Relaxed structures from a DFT study of interstitial Ni in Ga2O3 (C2/m)

They can include metastable forms and reference structures, such as a clean host or a free molecule. Learned potentials proposed many of the starting structures, and made any amorphous part.

A periodic cell (Ga32NiO48, charge +2), relaxed in r2SCAN:
81
Lattice="7.5168 1.5199 -5.6385 -6.1282 7.5993 -0.0024 4.7396 7.5993 5.6432" pbc="T T T"
O 3.463 6.136 -5.277
Ga 5.363 5.975 -4.762
Ga 5.241 3.036 -4.616
O 7.126 3.039 -4.402
O 1.032 7.498 -4.362
Ga 1.898 9.069 -4.197
Ga 2.112 6.047 -3.989
O 4.948 1.52 -3.458
O 4.91 4.618 -3.493
O 4.643 8.182 -3.226
Ni 3.75 9.881 -2.842
O 2.862 11.577 -2.461
O 2.253 9.041 -2.278
O 2.601 3.044 -2.22
O 2.556 6.071 -2.215
O 8.707 7.564 -2.183
Ga 5.361 4.618 -1.717
Ga -0.729 6.058 -1.697
Ga -0.696 9.136 -1.701
Ga 5.422 7.69 -1.611
O 6.419 6.13 -1.493
Ga 5.591 10.709 -1.483
O 0.269 4.547 -1.359
O 0.234 7.581 -1.369
O 0.237 10.706 -1.443
O 6.492 9.14 -1.274
O 6.453 12.282 -1.321
Ga 2.207 1.528 -1.08
Ga 2.189 4.551 -1.069
Ga 8.378 9.146 -1.059
Ga 2.14 7.538 -1.028
Ga 2.072 10.625 -0.959
Ga 8.255 6.21 -0.91
O 4.084 4.6 -0.377
O 4.048 7.626 -0.361
O -2.016 9.133 -0.361
O 10.208 9.103 -0.368
O 4.024 13.644 -0.4
O -2.01 6.059 -0.286
O 4.1 10.627 -0.322
O 1.983 12.2 0.245
O 2.055 3.03 0.321
O 2.018 6.055 0.333
O -4.126 7.63 0.286
O 1.989 9.124 0.318
O 8.147 10.675 0.337
O 8.139 7.637 0.392
Ga -2.09 7.63 0.916
Ga 3.912 6.104 1.026
Ga 3.889 9.129 1.046
Ga -2.17 10.719 0.987
Ga 3.922 12.154 1.016
Ga 3.875 15.18 1.058
O 5.83 6.11 1.319
O -0.262 10.677 1.321
O -0.254 7.554 1.395
O 5.794 9.134 1.407
O 5.82 12.145 1.381
O -0.312 4.527 1.455
Ga 0.685 2.966 1.573
Ga 0.745 6.04 1.679
Ga 6.795 7.628 1.701
Ga 0.672 9.126 1.66
Ga 6.828 10.634 1.664
Ga 0.7 12.199 1.657
O 3.54 4.587 2.177
O 3.499 7.609 2.18
O -2.273 9.211 2.235
O 3.473 10.659 2.171
O 3.511 13.646 2.182
O 1.148 9.143 3.422
O 1.197 12.211 3.422
O 1.236 15.198 3.433
Ga 4.007 7.625 3.941
Ga 4.036 10.63 3.909
Ga -2.142 12.215 3.949
O 5.041 9.124 4.199
O -1.109 13.715 4.219
Ga 0.83 10.679 4.551
Ga 0.788 13.704 4.589
O 2.696 10.622 5.218

A periodic cell (Ga32NiO48, charge +2, atomic moments summing to 1.9 μB), relaxed in r2SCAN:
81
Lattice="7.5168 1.5199 -5.6385 -6.1282 7.5993 -0.0024 4.7396 7.5993 5.6432" pbc="T T T"
O 3.426 6.167 -5.28
Ga 5.215 3.082 -4.615
Ga 5.275 6.146 -4.589
O 0.974 7.469 -4.354
O 7.097 3.087 -4.342
Ga 1.75 9.065 -4.18
Ga 2.07 6.028 -4.007
O 4.919 1.512 -3.481
O 4.866 4.628 -3.469
O 4.916 7.803 -3.38
Ni 3.743 9.892 -2.837
O 2.2 9.065 -2.302
O 2.575 11.972 -2.299
O 2.584 3.044 -2.189
O 2.517 6.069 -2.234
O 8.753 7.553 -2.209
Ga 5.345 4.587 -1.706
Ga -0.751 6.046 -1.699
Ga -0.768 9.097 -1.708
Ga 5.492 7.599 -1.626
Ga 5.738 10.713 -1.499
O 0.266 4.545 -1.395
O 6.448 6.046 -1.438
O 0.209 7.572 -1.374
O 0.166 10.652 -1.417
O 6.519 9.092 -1.333
O 6.516 12.308 -1.326
Ga 2.175 4.561 -1.054
Ga 8.345 6.034 -1.091
Ga 2.119 7.54 -1.05
Ga 8.4 9.096 -1.058
Ga 2.172 1.556 -1.011
Ga 1.992 10.635 -0.976
O 4.1 10.52 -0.568
O 4.068 4.592 -0.362
O 4.067 7.609 -0.42
O 10.225 9.117 -0.369
O 4.065 13.612 -0.4
O -2.058 6.121 -0.337
O -2.049 9.135 -0.332
O 2.031 6.067 0.323
O 8.143 7.565 0.337
O 2.021 9.122 0.292
O 8.131 10.661 0.335
O 2.031 12.138 0.297
O 2.034 3.046 0.383
O -4.129 7.738 0.527
Ga -2.022 7.621 0.937
Ga 3.925 6.096 1.019
Ga 3.932 9.103 0.97
Ga -2.147 10.716 1.007
Ga 3.907 12.157 1.013
Ga 3.83 15.153 1.026
O -0.237 10.683 1.333
O 5.806 12.109 1.331
O -0.346 4.611 1.399
O 5.834 6.113 1.356
O -0.195 7.606 1.376
O 5.826 9.118 1.362
Ga 0.609 3.059 1.589
Ga 0.754 6.072 1.668
Ga 6.841 7.616 1.689
Ga 0.741 9.158 1.669
Ga 6.834 10.621 1.692
Ga 0.721 12.21 1.659
O 3.518 7.615 2.149
O 3.543 10.622 2.117
O 3.582 4.586 2.195
O 3.483 13.638 2.183
O -2.229 9.193 2.262
O 1.181 9.144 3.444
O 1.228 12.218 3.419
O 1.171 15.235 3.484
Ga 4.005 7.638 3.913
Ga 4 10.642 3.914
Ga -2.095 12.23 3.964
O 5.015 9.141 4.242
O -1.094 13.749 4.27
Ga 0.884 10.702 4.578
Ga 0.805 13.7 4.588
O 2.699 10.69 5.268

A periodic cell (Ga32NiO48, charge +4), relaxed in r2SCAN:
81
Lattice="7.5168 1.5199 -5.6385 -6.1282 7.5993 -0.0024 4.7396 7.5993 5.6432" pbc="T T T"
O 3.409 6.092 -5.265
Ga 5.356 3.068 -4.663
Ga 5.317 6.069 -4.556
O 7.263 3.057 -4.338
O 1.107 7.571 -4.287
Ga 8.165 4.619 -3.968
Ga 2.046 6.031 -3.99
Ga 2.036 9.107 -3.934
O 5.036 1.51 -3.587
O 5.012 4.516 -3.402
O 4.97 7.592 -3.417
O 2.563 6.027 -2.223
O 8.634 7.644 -2.232
O 2.639 9.104 -2.213
O 2.554 12.169 -2.222
O 2.724 2.863 -2.141
Ga -1.982 9.105 -2.088
Ga 5.479 7.539 -1.667
Ga 5.48 10.651 -1.699
Ga 5.457 4.451 -1.619
Ga -0.665 6.154 -1.619
O 0.318 4.564 -1.438
O 6.417 6.006 -1.334
O 0.278 7.747 -1.293
O 6.381 9.101 -1.299
O 0.28 10.463 -1.302
O 6.402 12.192 -1.348
Ga 8.324 6.09 -1.082
Ga 2.23 7.563 -1.145
Ga 2.235 10.656 -1.132
Ga 2.21 4.573 -0.999
Ga 8.283 9.089 -0.969
Ga 1.818 1.523 -0.83
O 10.204 9.097 -0.387
O 4.111 10.614 -0.35
O 4.101 13.677 -0.372
O 4.087 4.527 -0.332
O -2.043 6.109 -0.345
O 4.11 7.602 -0.35
O -1.816 9.12 -0.252
Ni 0.008 9.118 -0.007
O 1.831 9.117 0.243
O 2.043 6.099 0.33
O -4.116 7.628 0.35
O 8.173 7.556 0.347
O 2.04 12.142 0.343
O 2.015 3.034 0.35
O 8.171 10.666 0.404
Ga 4.277 9.119 0.837
Ga 3.911 6.064 0.996
Ga 3.881 12.196 1.017
Ga 3.967 15.161 0.978
Ga -2.228 7.581 1.126
Ga -2.22 10.669 1.138
O -0.29 4.631 1.337
O -0.257 7.781 1.301
O -0.253 10.483 1.294
O 5.8 6.075 1.439
O 5.961 9.079 1.502
O 5.773 12.083 1.457
Ga 0.676 6.181 1.62
Ga 0.667 12.094 1.623
Ga 6.907 7.51 1.684
Ga 6.888 10.653 1.707
O 3.377 7.782 2.14
Ga 1.933 9.142 2.08
O 3.567 4.606 2.219
O -2.623 9.132 2.209
O 3.371 10.486 2.162
O 3.585 13.692 2.236
O 1.145 12.155 3.413
O 1.339 15.357 3.478
O 1.093 9.133 3.609
Ga 3.957 7.589 3.933
Ga 3.938 10.737 3.955
Ga -2.057 12.211 3.986
O 4.881 9.165 4.138
O -1.05 13.763 4.185
Ga 0.845 13.652 4.628
Ga 0.761 10.686 4.673
O 2.685 10.691 5.305

A periodic cell (Ga32NiO48, charge +4, atomic moments summing to 1.9 μB), relaxed in r2SCAN:
81
Lattice="7.5168 1.5199 -5.6385 -6.1282 7.5993 -0.0024 4.7396 7.5993 5.6432" pbc="T T T"
O 3.437 6.131 -5.237
Ga 5.372 3.079 -4.621
Ga 5.35 6.105 -4.534
O 7.294 3.076 -4.382
O 1.107 7.563 -4.246
Ga 8.177 4.646 -3.973
Ga 2.069 6.034 -3.979
Ga 2.024 9.111 -3.945
O 5.129 1.526 -3.459
O 5.066 4.542 -3.384
O 5.022 7.646 -3.415
O 2.622 2.868 -2.167
O 2.631 5.968 -2.233
O 8.682 7.67 -2.191
O 2.625 9.108 -2.226
O 2.564 12.191 -2.231
Ga 3.998 1.527 -2.124
Ga -0.675 6.075 -1.651
Ga 5.471 10.668 -1.663
Ga 5.47 4.521 -1.605
Ga 5.505 7.607 -1.644
O 0.29 4.494 -1.457
O 6.454 9.153 -1.358
O 6.438 6.064 -1.326
O 0.382 7.588 -1.349
O 0.332 10.531 -1.3
O 6.447 12.192 -1.349
Ga 2.33 7.516 -1.166
Ga 8.346 6.113 -1.059
Ga 2.305 10.682 -1.131
Ga 2.199 4.536 -1.007
Ga 8.317 9.118 -0.913
Ga 1.698 1.527 -0.812
O 4.12 7.61 -0.364
O 4.107 10.619 -0.352
O 4.102 13.691 -0.363
O -2.046 3.126 -0.286
O 4.117 4.49 -0.317
O -2.016 6.175 -0.337
O -1.786 9.13 -0.307
O 10.219 9.093 -0.302
Ni 0.058 9.082 -0.229
O 1.901 9.122 0.218
O 2.027 3.022 0.347
O 2.058 6.053 0.308
O 2.034 12.191 0.318
O -4.114 7.645 0.354
O 8.166 7.609 0.405
O 8.173 10.661 0.474
Ga 3.913 6.074 1.036
Ga 4.007 9.107 0.972
Ga 3.866 12.18 1.031
Ga 3.964 15.162 1.023
Ga -2.212 7.617 1.095
Ga -2.173 10.677 1.12
O -0.12 7.855 1.3
O -0.255 4.678 1.352
O 5.802 6.082 1.438
O 5.821 9.11 1.408
O -0.138 10.557 1.388
O 5.76 12.128 1.422
Ga 0.762 6.192 1.655
Ga 6.801 7.58 1.65
Ga 6.775 10.645 1.669
Ga 0.744 12.192 1.673
Ga 1.196 9.278 1.961
O 3.373 7.644 2.119
O 3.282 10.558 2.128
O 3.58 4.575 2.228
O -2.54 9.147 2.198
O 3.54 13.689 2.23
O 1.189 12.201 3.466
O 1.24 15.384 3.461
O 1.305 9.158 3.7
Ga 3.859 7.562 3.898
Ga 3.836 10.7 3.902
Ga -2.042 12.206 4.001
O 4.801 9.14 4.089
O -1.075 13.775 4.222
Ga 0.832 13.697 4.64
Ga 0.795 10.714 4.727

A periodic cell (Ga32NiO48), relaxed in r2SCAN:
81
Lattice="7.5168 1.5199 -5.6385 -6.1282 7.5993 -0.0024 4.7396 7.5993 5.6432" pbc="T T T"
O 3.424 6.079 -5.283
Ga 5.271 3.016 -4.599
Ga 5.287 6.076 -4.592
O 7.164 3.009 -4.333
O 1.091 7.612 -4.28
Ga 2.077 6.087 -3.992
Ga 2.093 9.141 -3.966
O 4.92 1.494 -3.453
O 4.968 4.55 -3.444
O 4.931 7.599 -3.445
Ni 3.719 11.378 -2.78
O 2.6 3.024 -2.246
O 2.568 6.074 -2.224
O 8.699 7.583 -2.208
O 2.509 9.069 -2.178
O 2.227 12.212 -2.204
Ga 5.473 4.551 -1.682
Ga -0.719 6.041 -1.677
Ga 5.374 7.609 -1.671
Ga -0.729 9.078 -1.691
Ga 5.52 10.632 -1.526
O 0.303 4.536 -1.407
O 0.269 7.562 -1.391
O 0.256 10.587 -1.366
O 6.376 6.112 -1.342
O 6.441 9.078 -1.337
O 6.472 12.181 -1.329
Ga 2.207 1.513 -1.075
Ga 2.226 4.551 -1.098
Ga 8.35 9.108 -1.062
Ga 8.279 6.115 -1.004
Ga 2.17 7.563 -1.03
Ga 2.14 10.58 -0.974
O 4.112 4.567 -0.393
O -2.049 6.065 -0.368
O -2.043 9.105 -0.367
O 10.208 9.103 -0.37
O 4.066 13.658 -0.37
O 4.067 7.607 -0.345
O 4.098 10.609 -0.265
O 2.031 3.052 0.246
O 2.042 6.057 0.332
O 8.152 10.633 0.34
O -4.092 7.602 0.353
O 8.163 7.595 0.356
O 2.002 9.097 0.377
O 2.024 12.145 0.356
Ga 3.941 6.096 1.016
Ga -2.179 7.552 0.996
Ga -2.171 10.672 0.963
Ga 3.929 15.187 1.032
Ga 3.894 9.109 1.081
Ga 3.905 12.144 1.058
O -0.321 4.582 1.311
O -0.276 7.559 1.343
O -0.281 10.664 1.35
O 5.841 6.097 1.381
O 5.816 9.121 1.387
O 5.818 12.161 1.379
Ga 0.619 3.032 1.511
Ga 6.819 10.641 1.65
Ga 0.73 6.057 1.657
Ga 6.833 7.615 1.666
Ga 0.647 9.112 1.669
Ga 0.703 12.177 1.675
O 3.595 4.583 2.154
O 3.545 7.587 2.209
O -2.302 9.071 2.191
O 3.517 10.632 2.229
O 3.554 13.671 2.191
O 1.149 9.116 3.431
O 1.196 12.169 3.436
O 1.174 15.184 3.437
Ga -2.128 12.114 3.941
Ga 4.04 7.569 3.978
Ga 4.037 10.617 3.979
O 5.038 9.097 4.242
O -1.111 13.638 4.258
Ga 0.849 10.651 4.585
Ga 0.794 13.67 4.598
O 2.704 10.628 5.286

A periodic cell (Ga32NiO48, charge +1, atomic moments summing to 1 μB), relaxed in r2SCAN:
81
Lattice="7.5168 1.5199 -5.6385 -6.1282 7.5993 -0.0024 4.7396 7.5993 5.6432" pbc="T T T"
O 3.42 6.096 -5.297
Ga 5.249 3.019 -4.606
Ga 5.27 6.086 -4.606
O 7.136 3.002 -4.334
O 1.081 7.594 -4.265
Ga 2.09 6.079 -3.987
Ga 2.056 9.122 -4.021
O 4.896 1.496 -3.461
O 4.938 4.559 -3.453
O 4.926 7.608 -3.45
Ni 3.641 11.104 -2.805
O 2.596 3.039 -2.206
O 2.577 6.102 -2.213
O 8.708 7.57 -2.211
O 2.608 9.262 -2.243
O 2.247 12.165 -2.224
Ga 5.433 4.564 -1.692
Ga -0.677 6.071 -1.674
Ga 5.393 7.596 -1.681
Ga -0.751 9.083 -1.706
Ga 5.568 10.62 -1.494
O 0.304 4.542 -1.383
O 0.325 7.608 -1.433
O 0.213 10.601 -1.363
O 6.382 6.095 -1.344
O 6.461 9.058 -1.341
O 6.471 12.186 -1.335
Ga 2.192 1.517 -1.057
Ga 2.213 4.563 -1.067
Ga 8.361 9.092 -1.055
Ga 8.29 6.105 -1.021
Ga 2.214 7.606 -1.047
Ga 2.053 10.629 -0.896
O 4.103 4.565 -0.364
O -2.031 6.089 -0.381
O 4.069 7.626 -0.366
O -2.043 9.106 -0.364
O 10.208 9.09 -0.364
O 4.07 13.644 -0.376
O 4.096 10.636 -0.3
O 2.026 3.03 0.326
O 2.05 6.05 0.342
O 2.009 9.1 0.349
O 8.142 10.631 0.336
O -4.087 7.607 0.352
O 8.155 7.574 0.355
O 2.022 12.167 0.36
Ga -2.113 10.65 0.943
Ga 3.908 6.06 1.044
Ga -2.16 7.547 0.989
Ga 3.913 15.18 1.037
Ga 3.913 9.109 1.064
Ga 3.926 12.149 1.058
O -0.345 4.599 1.331
O -0.253 7.557 1.311
O -0.243 10.659 1.346
O 5.801 6.08 1.402
O 5.821 9.128 1.379
O 5.834 12.153 1.39
Ga 0.549 3.039 1.502
Ga 0.733 6.057 1.659
Ga 6.812 7.603 1.655
Ga 0.668 9.098 1.677
Ga 6.838 10.637 1.679
Ga 0.708 12.187 1.686
O 3.531 4.469 2.204
O 3.539 7.578 2.198
O -2.249 9.065 2.202
O 3.518 10.63 2.208
O 3.568 13.668 2.2
O 1.163 9.106 3.436
O 1.2 12.171 3.439
O 1.162 15.202 3.427
Ga 4.03 7.591 3.971
Ga 4.019 10.635 3.964
Ga -2.094 12.146 3.974
O 5.025 9.117 4.249
O -1.102 13.669 4.254
Ga 0.849 10.65 4.583
Ga 0.812 13.685 4.579
O 2.7 10.638 5.287

A periodic cell (Ga32NiO48, charge +3, atomic moments summing to 1 μB), relaxed in r2SCAN:
81
Lattice="7.5168 1.5199 -5.6385 -6.1282 7.5993 -0.0024 4.7396 7.5993 5.6432" pbc="T T T"
O 3.422 6.099 -5.254
Ga 5.347 3.075 -4.667
Ga 5.321 6.085 -4.559
O 7.248 3.052 -4.349
O 1.094 7.546 -4.298
Ga 8.157 4.608 -3.981
Ga 2.049 6.018 -3.987
Ga 2.008 9.094 -3.963
O 5.043 1.503 -3.605
O 5.023 4.533 -3.409
O 5.002 7.61 -3.412
O 2.752 2.875 -2.155
O 2.56 6.023 -2.222
O 8.627 7.63 -2.223
O 2.615 9.098 -2.24
O 2.53 12.158 -2.23
Ga -1.822 9.097 -2.04
Ga 5.486 7.556 -1.652
Ga 5.497 10.665 -1.669
Ga 5.459 4.47 -1.623
Ga -0.661 6.125 -1.627
O 0.319 4.541 -1.44
O 6.421 6.017 -1.333
O 0.236 7.736 -1.33
O 6.4 9.112 -1.295
O 0.232 10.456 -1.338
O 6.417 12.213 -1.339
Ga 8.326 6.079 -1.076
Ga 2.224 7.564 -1.144
Ga 2.232 10.643 -1.138
Ga 2.222 4.549 -1.007
Ga 8.294 9.084 -0.96
Ga 1.932 1.523 -0.836
O 4.118 7.578 -0.362
O 10.211 9.101 -0.397
O 4.123 10.641 -0.358
O 4.092 13.669 -0.379
O 4.1 4.526 -0.322
O -2.028 6.116 -0.334
O -2.005 9.122 -0.229
Ni 0.005 9.118 -0.022
O 2.026 9.117 0.219
O 2.038 6.093 0.32
O 2.03 12.142 0.333
O 2.008 3.055 0.363
O -4.128 7.604 0.362
O 8.167 7.563 0.363
O 8.166 10.656 0.422
Ga 4.132 9.116 0.855
Ga 3.903 6.086 1.009
Ga 3.874 12.156 1.032
Ga 3.955 15.137 0.975
Ga -2.224 7.603 1.13
Ga -2.211 10.668 1.134
O -0.289 4.629 1.335
O -0.19 7.798 1.331
O -0.188 10.483 1.328
O 5.802 6.09 1.44
O 5.779 12.074 1.45
O 5.88 9.083 1.473
Ga 0.688 6.166 1.625
Ga 0.674 12.122 1.632
Ga 6.878 7.547 1.693
Ga 6.863 10.619 1.716
Ga 1.692 9.156 2.009
O 3.579 4.603 2.22
O 3.344 7.75 2.15
O -2.593 9.142 2.233
O 3.333 10.497 2.174
O 3.583 13.668 2.229
O 1.148 12.177 3.423
O 1.368 15.354 3.466
O 1.104 9.141 3.638
Ga 3.97 7.616 3.916
Ga 3.954 10.699 3.941
Ga -2.055 12.223 3.989
O 4.947 9.158 4.159
O -1.051 13.773 4.192
Ga 0.855 13.688 4.62
Ga 0.774 10.706 4.681
O 2.69 10.687 5.296

A periodic cell (Ga32NiO48, charge +3, atomic moments summing to 2.9 μB), relaxed in r2SCAN:
81
Lattice="7.5168 1.5199 -5.6385 -6.1282 7.5993 -0.0024 4.7396 7.5993 5.6432" pbc="T T T"
O 3.442 6.111 -5.258
Ga 5.366 3.072 -4.618
Ga 5.339 6.094 -4.547
O 7.283 3.062 -4.338
O 1.113 7.564 -4.239
Ga 2.1 6.049 -3.969
Ga 8.18 4.625 -3.948
Ga 2.029 9.104 -3.904
O 5.096 1.522 -3.475
O 5.023 4.544 -3.4
O 4.996 7.625 -3.424
O 2.607 2.869 -2.19
O 2.634 5.992 -2.217
O 8.704 7.649 -2.191
O 2.641 9.109 -2.189
O 2.61 12.193 -2.221
Ga 3.963 1.512 -2.143
Ga -0.659 6.087 -1.65
Ga 5.493 7.602 -1.654
Ga 5.459 10.65 -1.663
Ga 5.478 4.531 -1.627
O 0.312 4.516 -1.43
O 6.466 9.141 -1.387
O 6.461 12.167 -1.383
O 6.451 6.07 -1.35
O 0.39 7.589 -1.348
O 0.375 10.603 -1.35
Ga 8.358 6.101 -1.053
Ga 2.328 7.53 -1.11
Ga 2.308 10.683 -1.094
Ga 2.212 4.543 -1.012
Ga 8.331 9.109 -0.932
Ga 1.756 1.51 -0.779
O -2.023 6.151 -0.354
O 4.139 7.583 -0.356
O 4.126 10.635 -0.352
O 4.118 13.687 -0.356
O -2.036 3.103 -0.297
O 4.114 4.483 -0.339
O -1.941 9.114 -0.317
Ni 0.018 9.093 -0.349
O 10.228 9.09 -0.306
O 2.067 6.043 0.332
O 2.003 9.109 0.321
O 2.055 12.182 0.332
O 2.006 3.033 0.356
O -4.136 7.607 0.37
O 8.169 7.599 0.393
O 8.169 10.647 0.441
Ga 3.931 6.058 1.04
Ga 3.946 9.111 1.001
Ga 3.901 12.176 1.05
Ga 3.971 15.159 1.024
Ga -2.214 7.601 1.084
Ga -2.199 10.645 1.092
O -0.181 7.754 1.317
O -0.182 10.518 1.321
O -0.271 4.641 1.362
O 5.825 6.037 1.418
O 5.81 9.095 1.38
O 5.805 12.148 1.405
Ga 6.784 7.561 1.625
Ga 6.765 10.631 1.646
Ga 0.753 6.145 1.661
Ga 0.745 12.132 1.659
Ga 0.997 9.143 1.919
O 3.457 7.598 2.146
O 3.596 4.547 2.216
O -2.554 9.126 2.199
O 3.438 10.624 2.153
O 3.555 13.696 2.232
O 1.184 12.17 3.449
O 1.22 15.353 3.438
O 1.328 9.143 3.643
Ga 3.902 7.554 3.92
Ga 3.891 10.698 3.925
Ga -2.044 12.177 3.99
O 4.839 9.129 4.145
O -1.067 13.737 4.228
Ga 0.83 13.674 4.624
Ga 0.809 10.688 4.7

A periodic cell (Ga32NiO48, charge +4), relaxed in r2SCAN:
81
Lattice="7.5168 1.5199 -5.6385 -6.1282 7.5993 -0.0024 4.7396 7.5993 5.6432" pbc="T T T"
O 3.421 6.132 -5.246
Ga 5.359 3.081 -4.632
Ga 5.337 6.097 -4.535
O 7.277 3.068 -4.384
O 1.102 7.57 -4.266
Ga 8.163 4.632 -3.978
Ga 2.046 6.034 -3.99
Ga 2.023 9.112 -3.948
O 5.064 1.525 -3.529
O 5.05 4.54 -3.382
O 5.016 7.632 -3.412
O 2.579 6 -2.23
O 8.665 7.662 -2.203
O 2.665 9.11 -2.242
O 2.563 12.19 -2.238
O 2.667 2.863 -2.141
Ga -2.035 9.119 -2.088
Ga 5.473 10.665 -1.661
Ga 5.487 4.482 -1.601
Ga -0.652 6.143 -1.614
Ga 5.491 7.581 -1.643
O 0.294 4.535 -1.45
O 6.427 12.203 -1.36
O 6.43 6.044 -1.326
O 0.313 7.739 -1.328
O 6.424 9.134 -1.329
O 0.315 10.483 -1.342
Ga 2.278 7.552 -1.171
Ga 2.276 10.671 -1.16
Ga 8.339 6.108 -1.064
Ga 2.204 4.548 -1.006
Ga 8.297 9.105 -0.916
Ga 1.732 1.527 -0.84
O 4.108 7.611 -0.352
O 4.102 13.686 -0.362
O -2.058 3.129 -0.3
O 4.113 4.493 -0.317
O -2.026 6.168 -0.332
O -1.77 9.132 -0.259
O 10.205 9.097 -0.331
O 4.102 10.616 -0.345
Ni 0.055 9.122 -0.09
O 1.885 9.118 0.186
O 2.019 3.023 0.347
O 2.055 6.065 0.308
O -4.115 7.653 0.348
O 2.038 12.178 0.321
O 8.165 7.582 0.388
O 8.165 10.675 0.462
Ga 4.102 9.12 0.939
Ga 3.903 6.083 1.015
Ga 3.864 12.187 1.033
Ga 3.963 15.164 1.013
Ga -2.221 7.608 1.114
Ga -2.219 10.674 1.122
O -0.268 4.661 1.342
O -0.112 7.845 1.321
O -0.096 10.448 1.319
O 5.797 6.076 1.435
O 5.872 9.096 1.449
O 5.76 12.102 1.435
Ga 0.741 6.176 1.642
Ga 0.718 12.148 1.641
Ga 6.842 7.55 1.673
Ga 6.82 10.644 1.704
Ga 1.481 9.208 1.996
O 3.312 7.724 2.119
O 3.27 10.521 2.139
O 3.592 4.588 2.221
O -2.55 9.147 2.207
O 3.57 13.696 2.251
O 1.153 12.186 3.438
O 1.285 15.383 3.475
O 1.227 9.155 3.712
Ga 3.869 7.593 3.9
Ga 3.855 10.735 3.917
Ga -2.048 12.223 3.999
O 4.817 9.167 4.089
O -1.075 13.796 4.196
Ga 0.834 13.697 4.632
Ga 0.772 10.715 4.723

A periodic cell (Ga32NiO48, charge +4), relaxed in r2SCAN:
81
Lattice="7.5168 1.5199 -5.6385 -6.1282 7.5993 -0.0024 4.7396 7.5993 5.6432" pbc="T T T"
O 3.367 6.085 -5.293
Ga 5.387 3.042 -4.598
Ga 5.283 6.111 -4.574
O 7.236 3.077 -4.282
O 1.035 7.59 -4.277
Ga 8.166 4.64 -3.965
Ga 2.005 6.059 -4.004
Ga 2.047 9.115 -4.016
O 4.866 1.547 -3.47
O 4.857 4.541 -3.47
O 4.907 7.655 -3.502
O 2.554 9.101 -2.27
O 2.494 6.043 -2.237
O 8.697 7.606 -2.222
O 2.546 12.184 -2.206
O 2.638 3.057 -2.029
Ga 5.375 7.676 -1.759
Ga 5.389 4.59 -1.689
Ga -0.748 6.066 -1.67
Ga -0.731 9.136 -1.68
Ga 5.294 13.586 -1.715
O 0.252 4.522 -1.499
O 6.433 9.303 -1.539
O 6.425 12.01 -1.538
O 6.374 6.145 -1.45
O 0.254 10.663 -1.373
O 0.226 7.591 -1.344
Ga 2.2 10.623 -1.172
Ga 8.255 6.071 -1.067
Ga 2.153 7.592 -1.13
Ga 2.14 1.499 -1.005
Ga 2.122 4.603 -0.98
Ga 8.424 9.029 -1.013
O -2.094 6.076 -0.382
O 4.112 7.616 -0.411
O -2.08 9.12 -0.388
O 10.226 9.162 -0.369
O 4.08 4.584 -0.343
Ga 5.875 10.687 -0.31
O 4.032 13.616 -0.35
O 4.048 10.672 -0.219
O 2.097 9.101 0.189
O 1.98 6.126 0.342
O -4.153 7.603 0.307
O 8.138 7.605 0.325
O 8.011 10.649 0.269
O 1.965 3.052 0.367
O 1.884 12.112 0.378
Ga -2.262 7.603 0.93
Ga 3.973 9.028 0.946
Ga -2.293 10.645 0.922
Ga 3.866 6.089 1.013
Ga 3.721 12.153 1.068
Ga 3.896 15.181 1.057
O 5.912 9.287 1.226
O -0.323 4.656 1.333
O 5.763 6.178 1.346
O 5.856 12.007 1.257
O -0.342 7.829 1.502
O -0.223 10.468 1.539
Ga 6.82 7.656 1.641
Ga 0.644 6.214 1.664
Ga 0.537 12.25 1.681
Ga 1.519 9.651 1.767
Ga 7.128 10.694 1.902
O 3.612 4.525 2.139
O 3.503 7.636 2.173
O -2.457 9.143 2.167
O 3.251 10.502 2.237
O 3.524 13.652 2.195
Ni -0.766 9.109 2.786
O 1.019 9.129 3.444
O 1.135 12.158 3.414
O 1.103 15.219 3.406
Ga 4.053 7.541 3.942
Ga 4 10.601 3.989
O 5.018 9.099 4.155
O -1.165 13.576 4.232
Ga 0.746 13.693 4.56
Ga 0.848 10.754 4.676
O 2.67 10.611 5.292

A periodic cell (Ga32NiO48, charge +3, atomic moments summing to 2.8 μB), relaxed in r2SCAN:
81
Lattice="7.5168 1.5199 -5.6385 -6.1282 7.5993 -0.0024 4.7396 7.5993 5.6432" pbc="T T T"
Ga 5.385 3.039 -4.6
Ga 5.292 6.049 -4.508
O 1.122 7.48 -4.281
O 7.278 2.978 -4.203
Ga 8.26 4.521 -3.952
Ga 2.157 9.039 -3.955
O 4.969 1.522 -3.422
O 4.954 4.521 -3.433
O 4.933 7.574 -3.384
Ni 1.041 6.067 -2.939
O 2.572 3.034 -2.176
O 8.808 7.548 -2.168
O 2.583 9.076 -2.176
O 2.686 12.195 -2.18
O 2.607 6.075 -2.075
Ga 5.474 4.524 -1.681
Ga -0.636 9.099 -1.667
Ga 5.465 7.612 -1.638
Ga 5.488 10.656 -1.624
O 0.369 4.629 -1.463
Ga -0.87 6.05 -1.49
O 0.347 7.497 -1.478
O 6.431 6.067 -1.377
O 6.486 9.126 -1.385
O 0.357 10.617 -1.35
O 6.356 12.309 -1.34
Ga 2.265 10.629 -1.063
Ga 2.246 1.469 -1.047
Ga 8.277 6.069 -1.002
Ga 8.378 9.124 -1.047
Ga 2.295 4.479 -0.925
Ga 2.283 7.654 -0.913
O 4.164 4.527 -0.369
O -1.981 9.056 -0.361
O 4.163 7.616 -0.307
O 10.255 9.099 -0.33
O 4.133 10.629 -0.328
O 4.217 13.658 -0.272
O -2.085 6.053 -0.22
Ga 6.378 13.627 0.196
O 8.21 13.626 0.208
O 2.057 2.969 0.341
O -4.083 7.543 0.341
O 8.222 10.67 0.318
O 2.066 6.088 0.354
O 8.186 7.555 0.373
O 2.086 9.125 0.386
O 2.066 12.176 0.36
Ga 3.991 6.095 0.989
Ga -2.141 10.558 0.973
Ga -2.2 7.576 1.126
Ga 3.999 9.107 1.106
Ga 3.877 12.066 1.065
Ga 3.876 15.253 1.053
O -0.258 7.554 1.349
O -0.259 4.526 1.37
O 5.853 6.075 1.411
O 5.911 9.18 1.388
O -0.279 10.62 1.419
O 5.867 12.227 1.384
Ga 0.704 12.147 1.648
Ga 0.742 6.039 1.698
Ga 6.825 7.618 1.669
Ga 0.717 9.089 1.654
Ga 6.957 10.694 1.68
O 3.458 4.531 1.989
O 3.635 7.56 2.228
O -2.519 9.118 2.236
O 3.615 10.614 2.249
O 3.763 13.661 2.273
O 1.21 9.105 3.419
O 1.329 12.176 3.373
O 1.234 15.15 3.428
Ga -2.461 12.115 3.708
Ga 4.072 7.539 4.002
Ga 4.163 10.606 4
O 5.088 9.048 4.277
O -1.168 13.485 4.306
Ga 1.013 10.636 4.512
Ga 0.864 13.656 4.546
O 2.823 10.634 5.297
